Relaxed structures from a DFT study of Mg on W's site in WO3 (P21/c)

They can include metastable forms and reference structures, such as a clean host or a free molecule. Learned potentials proposed many of the starting structures, and made any amorphous part.

A periodic cell (MgO120W39, charge -2), relaxed in r2SCAN:
160
Lattice="5.0934 -10.3897 7.7434 -10.3788 -5.1948 -7.7494 5.4774 -10.3897 -7.7316" pbc="T T T"
Mg -3.571 -14.237 -13.54
O -5.11 -15.166 -12.691
O -4.018 -15.036 -11.656
O -1.004 -16.592 -11.579
O -6.318 -11.255 -11.548
O -2.602 -18.017 -9.961
O -5.331 -13.2 -9.98
O -2.61 -12.84 -10.028
O 0.018 -18.401 -9.907
W 1.555 -14.187 -9.913
O 0.021 -13.198 -9.925
W -3.81 -14.16 -9.653
O -2.266 -15.427 -9.593
W -1.071 -16.788 -9.475
W -1.068 -11.605 -9.459
O -2.24 -10.218 -9.498
W -1.064 -21.988 -9.421
O -2.232 -20.597 -9.446
O 0.447 -15.78 -9.44
W -6.355 -11.575 -9.448
O -4.822 -10.597 -9.424
O 0.459 -10.6 -9.401
O -7.522 -10.17 -9.424
O -4.89 -15.861 -9.292
O -3.799 -13.979 -7.882
O 1.575 -19.149 -7.808
O 1.517 -13.984 -7.797
O -3.731 -8.756 -7.839
O -1.115 -22.386 -7.713
O -1.171 -17.157 -7.75
O -6.438 -12.013 -7.743
O -1.164 -12.003 -7.748
O -6.428 -6.837 -7.736
O 4.332 -11.78 -7.612
O -0.083 -20.484 -6.113
W 1.476 -19.54 -6.096
O -2.669 -15.75 -6.075
O -0.057 -15.361 -6.071
O 5.216 -15.342 -6.056
W 1.425 -14.3 -6.064
O -5.321 -10.188 -6.13
O 0.099 -10.223 -6.072
W 1.523 -9.102 -6.06
W -3.908 -9.047 -6.108
O -7.961 -5.487 -6.069
O 2.615 -20.96 -6.025
O 2.631 -15.717 -5.984
O -2.579 -10.5 -6.027
O 2.858 -10.432 -5.971
O -5.341 -4.989 -6.032
W -3.866 -14.422 -5.698
O -4.913 -12.751 -5.654
O -4.874 -7.57 -5.672
O -2.311 -18.345 -5.562
O 0.383 -17.937 -5.623
W -1.156 -16.95 -5.575
O -2.303 -13.15 -5.618
O 3.014 -13.108 -5.629
O 0.375 -12.763 -5.627
W -6.457 -11.752 -5.578
W -1.223 -11.703 -5.573
O 0.391 -7.581 -5.607
W -6.62 -6.493 -5.59
O 0.406 -22.998 -5.505
W -1.086 -22.104 -5.512
O 2.977 -18.342 -5.533
W 4.12 -16.921 -5.519
O 5.71 -12.71 -5.524
O -7.543 -8.079 -5.523
O -2.285 -7.971 -5.532
O 2.989 -7.892 -5.524
W -1.162 -6.561 -5.534
O 3.118 -23.573 -5.446
W 4.156 -11.721 -5.369
O 1.375 -19.79 -3.944
O -1.196 -16.557 -3.858
O -3.862 -14.585 -3.945
O 6.625 -14.622 -3.894
O 1.405 -14.544 -3.914
O -6.466 -11.335 -3.868
O -3.906 -9.405 -3.948
O 1.428 -9.405 -3.905
O -3.866 -4.181 -3.897
O 4.153 -21.7 -3.819
O 4.118 -16.553 -3.799
O -1.186 -11.384 -3.839
O -1.147 -6.175 -3.817
O 3.928 -11.648 -3.637
W 1.348 -19.388 -2.231
W 6.64 -19.395 -2.198
O -0.198 -18.415 -2.2
O -2.805 -17.983 -2.225
O 2.506 -17.996 -2.225
O 7.782 -17.982 -2.209
W 1.312 -14.222 -2.183
W 6.618 -14.204 -2.184
O -5.5 -13.203 -2.222
O -2.799 -12.768 -2.189
W -3.929 -9.007 -2.239
W 1.38 -9 -2.195
O -0.177 -8.027 -2.151
O -2.77 -7.603 -2.232
O 2.487 -7.572 -2.216
W 1.335 -3.814 -2.196
O 5.102 -18.414 -2.134
O 5.064 -13.258 -2.065
O -0.231 -13.241 -2.146
O -0.205 -2.825 -2.112
O -2.761 -2.397 -2.087
O 2.419 -12.819 -2.041
O -4.978 -15.816 -1.826
W -3.958 -14.112 -1.804
O 8.169 -20.577 -1.691
W -1.277 -16.81 -1.698
W 4.029 -16.802 -1.653
O 0.272 -15.841 -1.705
O -2.4 -15.39 -1.729
O 2.866 -15.414 -1.708
W -1.248 -11.599 -1.68
O -5.013 -10.597 -1.706
O 0.275 -10.611 -1.687
O -2.409 -10.195 -1.738
O 2.858 -10.208 -1.657
W -1.25 -6.426 -1.664
O 0.274 -5.415 -1.656
O -2.41 -5.025 -1.718
O 5.561 -15.825 -1.633
W 3.995 -11.643 -1.567
O -4.04 -13.963 -0.076
O 1.365 -8.739 -0.057
O 6.694 -19.145 -0.038
O 1.306 -14.036 -0.031
O 6.614 -13.925 -0.046
O -1.337 -11.987 0.036
O -1.349 -6.81 0.046
O 1.332 -3.533 -0.032
O 3.931 -17.211 0.055
O 3.886 -12.064 0.142
O -0.259 -10.124 1.626
O 2.432 -15.774 1.75
O 7.694 -15.714 1.671
O 5.014 -15.36 1.665
W 1.241 -14.365 1.691
W 6.539 -14.353 1.659
O 2.408 -10.559 1.73
O 5.005 -10.18 1.695
W 1.251 -9.154 1.654
O 2.405 -5.385 1.676
W 1.265 -3.94 1.677
O 0.261 -12.722 2.131
O 0.183 -7.539 2.147
O 2.795 -13.208 2.242
O 5.469 -12.747 2.212
W -1.337 -11.782 2.206
W 3.913 -11.79 2.238
O 2.794 -7.967 2.208
O 6.456 -14.604 3.839
O 1.181 -9.397 3.821
O 3.852 -11.375 3.947
W 3.87 -11.575 6.116

A periodic cell (MgO120W39, atomic moments summing to 1.7 μB), relaxed in r2SCAN:
160
Lattice="5.0934 -10.3897 7.7434 -10.3788 -5.1948 -7.7494 5.4774 -10.3897 -7.7316" pbc="T T T"
Mg -3.414 -14.213 -13.189
O -1.071 -16.504 -11.556
O -3.788 -14.89 -11.462
O -6.294 -11.281 -11.535
O -2.579 -18.005 -9.951
O -2.556 -12.828 -10.029
O 0.027 -18.394 -9.938
W -3.742 -14.188 -9.861
W 1.535 -14.221 -9.939
O -5.262 -13.176 -9.92
O 0.029 -13.194 -9.913
O -2.237 -10.217 -9.468
W -1.059 -21.997 -9.412
O -2.233 -20.616 -9.446
W -1.075 -16.808 -9.399
O 0.457 -15.8 -9.419
W -6.349 -11.584 -9.408
W -1.047 -11.589 -9.427
O -4.834 -10.575 -9.385
O 0.474 -10.585 -9.375
O -7.526 -10.198 -9.431
O -4.872 -15.781 -9.257
O -2.228 -15.416 -9.322
O 1.543 -19.151 -7.786
O 1.524 -13.985 -7.789
O -3.752 -13.868 -7.811
O -3.748 -8.734 -7.805
O -1.104 -22.417 -7.704
O -1.122 -17.295 -7.709
O -6.438 -12.021 -7.705
O -1.163 -12.014 -7.727
O 4.171 -11.951 -7.671
O -6.449 -6.837 -7.708
O 0.067 -24.961 -7.258
O -0.141 -15.424 -6.159
O -0.034 -20.581 -6.076
W 1.493 -19.558 -6.078
O -2.69 -15.795 -6.14
W -3.829 -14.391 -6.128
W 1.321 -14.389 -6.085
O 0.121 -10.282 -6.077
O -5.314 -10.212 -6.11
W 1.486 -9.1 -6.071
W -3.925 -9.028 -6.078
O -7.993 -5.425 -6.077
O 2.658 -20.942 -6.022
O 2.577 -15.753 -6.002
O 5.199 -15.321 -6.048
O -2.587 -10.516 -6.018
O 2.919 -10.435 -6.034
O 5.664 -12.643 -5.663
O -2.322 -13.19 -5.568
O -4.923 -12.799 -5.567
O 0.34 -12.825 -5.618
W -1.252 -11.723 -5.563
O -4.933 -7.575 -5.634
O 0.35 -7.62 -5.638
W -1.194 -6.555 -5.552
W -6.647 -6.448 -5.559
O 3.188 -23.507 -5.483
W -1.096 -22.141 -5.488
O -2.344 -18.378 -5.515
O 2.963 -18.342 -5.532
O 0.351 -17.987 -5.545
W -1.179 -17.011 -5.538
W 4.114 -16.918 -5.53
W 4 -11.885 -5.5
W -6.419 -11.761 -5.545
O -7.602 -8.006 -5.51
O -2.315 -7.973 -5.53
O 2.937 -7.891 -5.508
O 0.324 -23.194 -5.438
O 2.935 -13.26 -5.413
O -3.843 -14.671 -4.031
O 1.378 -19.812 -3.913
O 1.295 -14.658 -3.922
O 6.639 -14.582 -3.914
O -3.9 -9.419 -3.94
O 1.425 -9.414 -3.934
O -3.897 -4.204 -3.921
O 4.205 -21.666 -3.804
O -1.24 -16.522 -3.847
O 4.101 -16.547 -3.811
O -1.207 -11.4 -3.832
O 4.125 -11.381 -3.812
O -6.454 -11.344 -3.837
O -1.161 -6.175 -3.841
W -3.918 -14.266 -2.347
W 1.35 -19.391 -2.209
W 6.643 -19.392 -2.218
O -0.188 -18.38 -2.181
O 5.122 -18.388 -2.153
O -2.793 -18 -2.232
O 2.514 -18.003 -2.22
O 7.82 -18.007 -2.216
W 1.337 -14.205 -2.224
W 6.63 -14.195 -2.199
O -5.431 -13.236 -2.201
O -0.196 -13.209 -2.156
O 5.108 -13.189 -2.152
O 2.494 -12.825 -2.249
W -3.933 -9.01 -2.233
W 1.377 -8.992 -2.226
O -0.165 -8.008 -2.177
O -2.76 -7.622 -2.22
O 2.526 -7.595 -2.234
W 1.341 -3.822 -2.218
O -0.192 -2.829 -2.155
O -2.772 -2.416 -2.164
O -2.799 -12.864 -2.144
O -5.018 -15.817 -1.783
O 8.164 -20.595 -1.711
W -1.275 -16.817 -1.663
W 4.024 -16.795 -1.67
O 0.216 -15.791 -1.662
O 5.539 -15.783 -1.661
O 2.838 -15.419 -1.718
W -1.237 -11.601 -1.67
O -5.017 -10.603 -1.688
O 0.261 -10.587 -1.699
O -2.435 -10.234 -1.726
O 2.846 -10.222 -1.717
W -1.251 -6.421 -1.669
O 0.269 -5.415 -1.672
O -2.412 -5.022 -1.738
O -2.487 -15.407 -1.649
W 4.03 -11.603 -1.644
O 1.343 -13.98 -0.063
O 6.617 -13.944 -0.059
O 1.393 -8.716 -0.081
O 1.342 -3.562 -0.056
O 6.689 -19.149 -0.044
O 3.929 -17.209 0.036
O 3.874 -12.059 0.048
O -1.29 -11.973 0.044
O -1.35 -6.8 0.041
O -4.385 -14.019 0.06
O 5.018 -15.388 1.646
W 6.537 -14.384 1.645
O 5.026 -10.181 1.618
O -0.237 -10.092 1.599
W 1.289 -9.124 1.627
O 2.421 -15.774 1.72
O 7.718 -15.729 1.675
O -0.255 -15.357 1.674
W 1.24 -14.345 1.652
O 2.429 -10.544 1.692
O 2.418 -5.355 1.694
W 1.271 -3.949 1.656
O 5.468 -12.755 2.149
O 0.317 -12.695 2.136
O 0.168 -7.533 2.133
O 2.819 -13.21 2.197
W 3.924 -11.789 2.192
W -1.253 -11.714 2.217
O 2.776 -7.944 2.22
O 6.451 -14.619 3.817
O 1.186 -9.405 3.808
O 3.875 -11.381 3.905
W 3.818 -11.625 6.062

A periodic cell (MgO120W39, charge +2), relaxed in r2SCAN:
160
Lattice="5.0934 -10.3897 7.7434 -10.3788 -5.1948 -7.7494 5.4774 -10.3897 -7.7316" pbc="T T T"
O -4.994 -15.367 -13.86
Mg -3.537 -14.057 -13.202
O -1.008 -16.521 -11.536
O -3.639 -14.864 -11.487
O -6.405 -11.288 -11.529
O 0.04 -18.405 -9.935
O -2.572 -18.007 -9.907
W 1.497 -14.264 -9.94
W -3.736 -14.217 -9.857
O -5.241 -13.18 -9.947
O 0.025 -13.206 -9.917
O -2.556 -12.849 -9.938
W -1.09 -21.995 -9.38
O -2.26 -20.611 -9.424
W -1.085 -16.835 -9.351
O 0.449 -15.817 -9.383
W -6.367 -11.609 -9.393
W -1.063 -11.608 -9.393
O -4.859 -10.583 -9.398
O -7.558 -10.237 -9.391
O -2.261 -10.244 -9.393
O -4.88 -15.788 -9.319
O -2.228 -15.44 -9.286
O 1.517 -19.179 -7.76
O 1.495 -13.975 -7.767
O -3.797 -13.929 -7.779
O -1.145 -22.403 -7.673
O -1.106 -17.299 -7.662
O -1.084 -12.051 -7.691
O -6.416 -12.021 -7.686
O 4.121 -12.025 -7.691
O -3.763 -8.756 -7.748
O -6.402 -6.766 -7.625
O 0.067 -25.267 -7.367
W 1.447 -19.582 -6.053
O -2.702 -15.796 -6.074
O 2.597 -15.799 -6.065
O -0.129 -15.415 -6.093
W 1.39 -14.455 -6.082
W -3.846 -14.392 -6.081
O -2.626 -10.639 -6.112
O 2.675 -10.536 -6.077
W -3.753 -9.26 -6.064
W 1.424 -9.119 -6.068
O 2.598 -20.99 -5.993
O -0.112 -20.529 -6.039
O 5.237 -15.352 -6.026
O -5.311 -10.196 -6.045
O -0.028 -10.226 -6.031
O -5.498 -4.938 -6.046
O -2.297 -13.212 -5.577
O 5.591 -12.714 -5.607
O -7.693 -7.705 -5.629
O 0.324 -7.584 -5.57
O 3.209 -23.61 -5.526
W -1.199 -22.113 -5.489
O -2.353 -18.393 -5.532
O 2.974 -18.373 -5.529
O 0.356 -17.977 -5.507
W -1.19 -17.019 -5.496
W 4.131 -16.976 -5.518
O -4.926 -12.788 -5.546
O 0.397 -12.824 -5.516
W -6.432 -11.764 -5.521
W -1.123 -11.835 -5.522
W 3.966 -11.84 -5.527
O -2.31 -8.008 -5.539
O 2.916 -7.947 -5.538
W -6.25 -6.611 -5.483
W -1.206 -6.554 -5.532
O 0.291 -23.054 -5.434
O 2.928 -13.256 -5.44
O -4.838 -7.637 -5.392
O -3.853 -14.611 -3.959
O 1.377 -19.81 -3.881
O 1.348 -14.692 -3.922
O 6.707 -14.541 -3.922
O -3.831 -9.495 -3.904
O 1.408 -9.428 -3.925
O -3.928 -4.269 -3.918
O 4.112 -21.721 -3.781
O -1.264 -16.561 -3.798
O 4.061 -16.549 -3.816
O -6.487 -11.37 -3.809
O -1.254 -11.422 -3.819
O 4.056 -11.324 -3.847
O -1.244 -6.164 -3.826
W -3.972 -14.26 -2.258
W 1.341 -19.404 -2.177
W 6.629 -19.401 -2.214
O 5.115 -18.379 -2.179
O -2.767 -18.036 -2.165
O 2.519 -18.025 -2.174
O 7.808 -18.021 -2.178
W 1.337 -14.226 -2.229
W 6.618 -14.191 -2.204
O -0.185 -13.211 -2.187
O 5.108 -13.172 -2.209
O 2.505 -12.848 -2.234
W -3.932 -9.044 -2.206
W 1.347 -9.013 -2.219
O -0.165 -7.994 -2.2
O -2.756 -7.657 -2.176
O 2.534 -7.643 -2.191
W 1.336 -3.837 -2.212
O -0.185 -2.826 -2.196
O -2.782 -2.468 -2.194
O -0.177 -18.372 -2.116
O -5.466 -13.231 -2.147
O -2.808 -12.891 -2.035
O -5.065 -15.855 -1.813
O 5.54 -20.976 -1.66
O 8.122 -20.626 -1.674
W 4.017 -16.804 -1.659
O 0.201 -15.783 -1.668
O 5.522 -15.768 -1.696
O 2.817 -15.433 -1.68
O -5.041 -10.611 -1.668
O 0.236 -10.593 -1.707
O -2.448 -10.268 -1.665
O 2.817 -10.25 -1.684
O 0.24 -5.407 -1.683
O -2.447 -5.05 -1.681
W -1.287 -16.815 -1.618
O -2.516 -15.451 -1.614
W -1.252 -11.631 -1.636
W 4.009 -11.614 -1.647
W -1.269 -6.431 -1.649
O 6.542 -13.93 -0.051
O 1.324 -8.744 -0.068
O 1.288 -3.56 -0.056
O 6.584 -19.142 -0.035
O 1.271 -13.977 -0.043
O 3.913 -12.07 0.046
O 3.957 -17.202 0.05
O -4.264 -14.226 0.145
O -1.253 -11.993 0.076
O -1.306 -6.831 0.059
O 7.633 -15.749 1.646
W 1.263 -9.155 1.638
O 2.323 -15.807 1.698
O 4.944 -15.354 1.69
W 6.488 -14.366 1.652
W 1.236 -14.331 1.669
O 2.41 -10.571 1.667
O 5.003 -10.193 1.688
O -0.264 -10.12 1.663
O 2.484 -5.25 1.726
W 1.25 -3.919 1.662
O 2.781 -13.236 2.156
O 5.439 -12.759 2.2
O 0.284 -12.714 2.195
W -1.302 -11.754 2.239
W 3.903 -11.781 2.193
O 2.758 -7.933 2.189
O 0.186 -7.56 2.187
O 6.481 -14.627 3.824
O 1.211 -9.419 3.815
O 3.794 -11.396 3.9
W 3.761 -11.672 6.051

A periodic cell (MgO120W39, charge -3, atomic moments summing to 0.8 μB), relaxed in r2SCAN:
160
Lattice="5.0934 -10.3897 7.7434 -10.3788 -5.1948 -7.7494 5.4774 -10.3897 -7.7316" pbc="T T T"
Mg -3.629 -14.309 -13.596
O -1.05 -16.573 -11.552
O -3.702 -14.692 -11.565
O -6.374 -11.34 -11.546
O 0.003 -18.419 -9.902
O -2.594 -17.998 -9.941
W -3.75 -14.201 -9.91
W 1.537 -14.199 -9.946
O -5.291 -13.204 -9.916
O 0 -13.216 -9.911
O -2.593 -12.788 -9.938
O -2.22 -10.194 -9.456
W -1.071 -22.004 -9.416
O -2.224 -20.6 -9.413
W -1.066 -16.789 -9.426
O -4.823 -15.804 -9.356
O 0.472 -15.817 -9.446
O -2.211 -15.388 -9.392
W -6.355 -11.608 -9.416
W -1.075 -11.607 -9.419
O -4.827 -10.611 -9.436
O 0.463 -10.613 -9.408
O -7.52 -10.202 -9.407
O 1.521 -19.184 -7.789
O 1.509 -13.976 -7.811
O -3.774 -8.779 -7.824
O -1.102 -22.428 -7.712
O -1.122 -17.201 -7.712
O -3.764 -13.941 -7.746
O -6.411 -12.033 -7.707
O -1.166 -11.999 -7.709
O 4.134 -12.046 -7.706
O -6.427 -6.823 -7.74
O -0.086 -20.565 -6.063
W 1.454 -19.594 -6.077
O 5.2 -15.392 -6.056
W 1.526 -14.275 -6.072
O -5.362 -10.209 -6.087
O -0.089 -10.158 -6.054
O 5.109 -10.215 -6.061
W 1.453 -9.184 -6.077
W -3.91 -9.091 -6.091
O -7.944 -5.505 -6.068
O -5.334 -5.009 -6.061
O 2.605 -20.999 -6.035
O -2.69 -15.758 -5.978
O 2.586 -15.799 -6.042
O -0.072 -15.387 -6.031
W -3.855 -14.37 -6.033
O 2.543 -10.626 -6.028
O -2.676 -10.543 -6.006
O -2.311 -18.34 -5.6
O 0.389 -17.995 -5.575
W -1.09 -16.925 -5.556
O 2.929 -13.191 -5.596
O 0.303 -12.783 -5.619
O -2.303 -7.961 -5.572
O 2.957 -7.999 -5.564
O -4.904 -7.599 -5.636
O 0.372 -7.569 -5.574
W -6.613 -6.517 -5.565
O 3.078 -23.593 -5.475
O 0.345 -23.1 -5.471
W -1.136 -22.189 -5.51
O 2.978 -18.401 -5.549
W 4.096 -16.961 -5.537
O -2.351 -13.154 -5.514
O -4.947 -12.788 -5.519
O 5.649 -12.818 -5.547
W -6.47 -11.768 -5.539
W -1.224 -11.727 -5.532
W 4.229 -11.636 -5.548
O -7.572 -8.089 -5.541
W -1.149 -6.564 -5.535
O 1.399 -19.819 -3.918
O -3.948 -14.63 -3.906
O 1.392 -14.602 -3.911
O 6.687 -14.647 -3.898
O -3.899 -9.404 -3.924
O 1.392 -9.412 -3.911
O -3.893 -4.22 -3.927
O 4.123 -21.731 -3.804
O -1.167 -16.6 -3.824
O 4.068 -16.568 -3.819
O 4.098 -11.358 -3.796
O -6.531 -11.33 -3.834
O -1.178 -11.348 -3.81
O -1.207 -6.174 -3.815
O -5.484 -13.214 -2.257
W 1.352 -19.403 -2.207
W 6.633 -19.414 -2.196
O -0.187 -18.416 -2.19
O 5.1 -18.41 -2.166
O -2.789 -18.003 -2.203
O 2.496 -17.992 -2.197
O 7.782 -18 -2.182
W 1.347 -14.196 -2.203
W 6.632 -14.202 -2.197
O -0.184 -13.207 -2.168
O 5.101 -13.211 -2.186
O -2.763 -12.757 -2.222
O 2.497 -12.798 -2.189
W -3.944 -9.011 -2.214
W 1.344 -9.004 -2.202
O -0.195 -8.021 -2.176
O -2.796 -7.6 -2.196
O 2.491 -7.598 -2.188
W 1.353 -3.823 -2.211
O -0.185 -2.829 -2.194
O -2.792 -2.416 -2.212
O -2.415 -15.403 -1.796
W -3.93 -14.104 -1.827
O 8.15 -20.605 -1.7
W -1.25 -16.808 -1.704
W 4.03 -16.804 -1.668
O -5.028 -15.807 -1.663
O 0.271 -15.806 -1.685
O 5.556 -15.811 -1.681
O 2.872 -15.403 -1.701
W -1.252 -11.593 -1.67
W 4.031 -11.597 -1.673
O -5.009 -10.623 -1.708
O 0.289 -10.605 -1.668
O -2.401 -10.187 -1.7
O 2.875 -10.197 -1.701
W -1.265 -6.412 -1.675
O 0.268 -5.421 -1.688
O -2.413 -5.007 -1.702
O 6.611 -19.175 -0.052
O 1.323 -13.976 -0.06
O -3.948 -13.887 -0.107
O 6.585 -13.943 -0.068
O 1.336 -8.751 -0.062
O 1.303 -3.569 -0.052
O 3.966 -17.2 0.042
O -1.327 -12.01 0.038
O 3.939 -12.027 0.035
O -1.334 -6.827 0.032
O 7.698 -15.752 1.639
W 6.582 -14.352 1.65
O -0.27 -10.152 1.64
W 1.234 -9.174 1.648
O 2.439 -15.755 1.694
O 5.035 -15.353 1.705
W 1.243 -14.373 1.658
O 2.405 -10.572 1.693
O 4.992 -10.174 1.669
O 2.387 -5.421 1.659
W 1.251 -3.983 1.658
O 0.24 -12.749 2.148
O 2.793 -13.185 2.194
O 5.462 -12.754 2.177
W -1.356 -11.819 2.219
W 3.928 -11.778 2.206
O 2.77 -7.981 2.21
O 0.165 -7.572 2.161
O 6.518 -14.617 3.825
O 1.193 -9.419 3.822
O 3.879 -11.365 3.919
W 3.85 -11.611 6.068

A periodic cell (MgO120W39, charge -1, atomic moments summing to 0.8 μB), relaxed in r2SCAN:
160
Lattice="5.0934 -10.3897 7.7434 -10.3788 -5.1948 -7.7494 5.4774 -10.3897 -7.7316" pbc="T T T"
Mg -3.546 -14.293 -13.402
O -1.071 -16.526 -11.541
O -3.697 -14.775 -11.521
O -6.337 -11.32 -11.527
O -2.572 -12.801 -9.961
O 0.005 -18.398 -9.906
O -2.588 -17.997 -9.923
W -3.747 -14.187 -9.89
W 1.532 -14.207 -9.929
O -5.275 -13.183 -9.934
O 0.025 -13.192 -9.9
W -1.07 -22.002 -9.372
O -2.227 -20.61 -9.429
W -1.078 -16.794 -9.386
O 0.457 -15.798 -9.417
W -6.355 -11.593 -9.407
W -1.071 -11.585 -9.414
O -4.835 -10.581 -9.408
O 0.468 -10.588 -9.387
O -7.526 -10.194 -9.409
O -2.23 -10.192 -9.449
O -4.856 -15.779 -9.313
O -2.229 -15.399 -9.331
O 1.502 -19.151 -7.763
O 1.503 -13.956 -7.777
O -3.779 -13.883 -7.801
O -3.791 -8.763 -7.804
O -1.134 -22.374 -7.659
O -1.119 -17.247 -7.685
O -6.419 -12.028 -7.702
O -1.167 -11.991 -7.708
O 4.129 -12.03 -7.666
O -6.403 -6.885 -7.707
O -0.142 -25.069 -7.236
W 1.461 -19.558 -6.052
O -2.694 -15.776 -6.109
O -0.129 -15.383 -6.091
W -3.835 -14.368 -6.115
W 1.365 -14.36 -6.068
O -5.367 -10.206 -6.073
O 5.228 -10.204 -6.119
W -3.926 -9.075 -6.071
W 1.466 -9.147 -6.057
O -7.91 -5.455 -6.125
O 2.623 -20.938 -6.016
O -0.083 -20.54 -6.028
O 2.572 -15.738 -6.006
O 5.194 -15.353 -6.031
O 2.638 -10.566 -6.026
O -2.661 -10.533 -5.993
O -0.036 -10.19 -6.025
O -5.318 -5.004 -6.044
O -2.342 -13.175 -5.566
O -4.926 -12.791 -5.556
O 0.314 -12.777 -5.59
O 5.631 -12.77 -5.553
O -4.915 -7.597 -5.608
O 0.358 -7.576 -5.566
O 3.085 -23.534 -5.548
O 0.357 -23.112 -5.47
W -1.112 -22.164 -5.49
O -2.339 -18.366 -5.528
O 2.949 -18.331 -5.528
O 0.348 -17.954 -5.516
W -1.182 -16.981 -5.518
W 4.118 -16.93 -5.509
O 2.917 -13.198 -5.469
W -6.438 -11.777 -5.52
W 4.061 -11.834 -5.501
W -1.24 -11.715 -5.53
O -7.593 -8.051 -5.498
O -2.318 -7.97 -5.542
O 2.955 -7.959 -5.527
W -1.177 -6.573 -5.514
W -6.612 -6.49 -5.542
O -3.869 -14.645 -3.977
O 1.395 -19.799 -3.899
O 1.328 -14.623 -3.903
O 6.662 -14.624 -3.881
O -3.91 -9.413 -3.906
O 1.401 -9.405 -3.901
O -3.883 -4.215 -3.905
O 4.129 -21.725 -3.792
O -1.272 -16.51 -3.82
O 4.076 -16.54 -3.793
O -6.46 -11.388 -3.804
O -1.259 -11.404 -3.795
O 4.1 -11.329 -3.813
O -1.206 -6.173 -3.8
W -3.933 -14.289 -2.282
W 1.34 -19.382 -2.193
W 6.624 -19.395 -2.187
O -0.19 -18.37 -2.206
O 5.115 -18.378 -2.155
O -2.796 -17.991 -2.195
O 2.504 -17.991 -2.178
O 7.821 -18.018 -2.166
W 1.334 -14.191 -2.199
W 6.624 -14.192 -2.177
O -0.197 -13.2 -2.151
O 5.105 -13.18 -2.172
O 2.499 -12.809 -2.216
W -3.954 -9.006 -2.201
W 1.35 -8.992 -2.193
O -0.183 -8.003 -2.155
O -2.779 -7.617 -2.172
O 2.502 -7.594 -2.188
W 1.342 -3.821 -2.195
O -2.769 -2.414 -2.181
O -5.423 -13.256 -2.066
O -2.81 -12.877 -2.056
O -0.188 -2.823 -2.146
O 8.154 -20.608 -1.68
O -4.994 -15.829 -1.701
O 0.222 -15.784 -1.661
O 2.841 -15.403 -1.683
O -5.021 -10.612 -1.668
O 0.248 -10.593 -1.692
O -2.444 -10.228 -1.686
O 2.847 -10.21 -1.684
O 0.26 -5.409 -1.661
O -2.424 -5.011 -1.682
W -1.274 -16.816 -1.647
W 4.016 -16.785 -1.646
O 5.538 -15.78 -1.644
O -2.481 -15.403 -1.578
W -1.261 -11.6 -1.645
W 4.023 -11.595 -1.636
W -1.268 -6.411 -1.646
O 6.621 -19.149 -0.027
O 1.327 -13.958 -0.044
O 6.591 -13.944 -0.048
O 1.344 -8.743 -0.049
O 1.335 -3.566 -0.02
O 3.948 -17.204 0.058
O -1.284 -11.971 0.071
O 3.912 -12.041 0.058
O -1.34 -6.803 0.065
O 2.44 -15.752 1.712
O 7.678 -15.743 1.687
O 5.001 -15.362 1.695
W 1.25 -14.361 1.67
W 6.531 -14.381 1.664
O 2.414 -10.558 1.71
O 5.016 -10.168 1.65
O -0.26 -10.123 1.664
W 1.259 -9.154 1.662
O 2.395 -5.414 1.711
W 1.277 -3.98 1.685
O 2.803 -13.177 2.228
O 0.26 -12.734 2.179
O 5.465 -12.743 2.185
W -1.313 -11.773 2.223
W 3.93 -11.772 2.228
O 2.775 -7.976 2.224
O 0.163 -7.55 2.181
O 6.471 -14.61 3.84
O 1.193 -9.405 3.838
O 3.898 -11.347 3.938
W 3.811 -11.623 6.096
